Relaxed structures: TiMoN

The Ti and Mo atoms of TiMoN were arranged in different patterns on the sites that they share. All patterns used one cell of 12 atoms with 8 of these sites, and the atoms and the lattice relaxed.

TiMoN (F222), relaxed in PBEsol:
{"group": "F222", "cell": {"a": 5.942, "b": 5.944, "c": 7.947}, "sites": [["Mo", "8h", 0.25, 0.25, 0.5085], ["N", "4b", 0, 0, 0.5], ["N", "4c", 0.25, 0.25, 0.25], ["Ti", "8g", 0, 0, 0.2402]]}

TiMoN (Fdd2), relaxed in PBEsol:
{"group": "Fdd2", "cell": {"a": 5.923, "b": 5.924, "c": 8.074}, "sites": [["Mo", "8a", 0, 0, 0.3723], ["N", "8a", 0, 0, 0.6269], ["Ti", "8a", 0, 0, 0.8781]]}
